Relaxed structures: ZrNbRu2

Films of ZrNbRu2 with (110) faces were cut to different thicknesses. Each has the bulk's composition, and bare surfaces. The in-plane lattice was held at the bulk's, and all atoms relaxed.

The (110) surface of ZrNbRu2 (Fm-3m), 4.5 Å film, relaxed in r2SCAN (VASP):
8
Lattice="4.5345 0 0 0 6.4128 0 0 0 15.2499" pbc="T T F"
Zr 2.267 3.206 6.328
Nb 2.267 0 6.657
Ru 0 1.52 6.698
Ru 0 4.893 6.698
Ru 2.267 1.687 8.552
Nb 0 3.206 8.593
Ru 2.267 4.726 8.552
Zr 0 0 8.922

The (110) surface of ZrNbRu2 (Fm-3m), 4.5 Å film, relaxed in PBEsol (Quantum ESPRESSO):
8
Lattice="4.4986 0 0 0 6.362 0 0 0 15.2499" pbc="T T F"
Zr 2.249 3.181 6.335
Nb 2.249 0 6.664
Ru 0 1.506 6.706
Ru 0 4.856 6.706
Ru 2.249 1.675 8.544
Ru 2.249 4.687 8.544
Nb 0 3.181 8.585
Zr 0 0 8.915

The (110) surface of ZrNbRu2 (Fm-3m), 6.7 Å film, relaxed in r2SCAN (VASP):
12
Lattice="4.5345 0 0 0 6.4128 0 0 0 17.4998" pbc="T T F"
Zr 2.267 3.206 6.321
Nb 2.267 0 6.537
Ru 0 1.573 6.652
Ru 0 4.839 6.652
Zr 0 0 8.75
Ru 2.267 1.648 8.75
Nb 0 3.206 8.75
Ru 2.267 4.765 8.75
Ru 0 1.573 10.848
Ru 0 4.839 10.848
Nb 2.267 0 10.962
Zr 2.267 3.206 11.178

The (110) surface of ZrNbRu2 (Fm-3m), 6.7 Å film, relaxed in PBEsol (Quantum ESPRESSO):
12
Lattice="4.4986 0 0 0 6.362 0 0 0 17.4998" pbc="T T F"
Zr 2.249 3.181 6.348
Nb 2.249 0 6.562
Ru 0 1.563 6.667
Ru 0 4.799 6.667
Zr 0 0 8.75
Ru 2.249 1.638 8.75
Nb 0 3.181 8.75
Ru 2.249 4.724 8.75
Ru 0 1.563 10.833
Ru 0 4.799 10.833
Nb 2.249 0 10.938
Zr 2.249 3.181 11.152

The (110) surface of ZrNbRu2 (Fm-3m), 9.0 Å film, relaxed in r2SCAN (VASP):
16
Lattice="4.5345 0 0 0 6.4128 0 0 0 19.7497" pbc="T T F"
Zr 2.267 3.206 6.26
Nb 2.267 0 6.509
Ru 0 1.551 6.663
Ru 0 4.862 6.663
Nb 0 3.206 8.605
Ru 2.267 1.624 8.697
Ru 2.267 4.789 8.697
Zr 0 0 8.793
Zr 2.267 3.206 10.957
Nb 2.267 0 11.144
Ru 0 1.583 11.053
Ru 0 4.83 11.053
Ru 2.267 1.656 13.086
Ru 2.267 4.757 13.086
Nb 0 3.206 13.241
Zr 0 0 13.49

The (110) surface of ZrNbRu2 (Fm-3m), 9.0 Å film, relaxed in PBEsol (Quantum ESPRESSO):
16
Lattice="4.4986 0 0 0 6.362 0 0 0 19.7497" pbc="T T F"
Zr 2.249 3.181 6.303
Nb 2.249 0 6.544
Ru 0 1.538 6.687
Ru 0 4.824 6.687
Nb 0 3.181 8.624
Ru 2.249 1.61 8.706
Ru 2.249 4.752 8.706
Zr 0 0 8.805
Zr 2.249 3.181 10.945
Ru 0 1.571 11.044
Ru 0 4.791 11.044
Nb 2.249 0 11.126
Ru 2.249 1.643 13.063
Ru 2.249 4.719 13.063
Nb 0 3.181 13.206
Zr 0 0 13.446
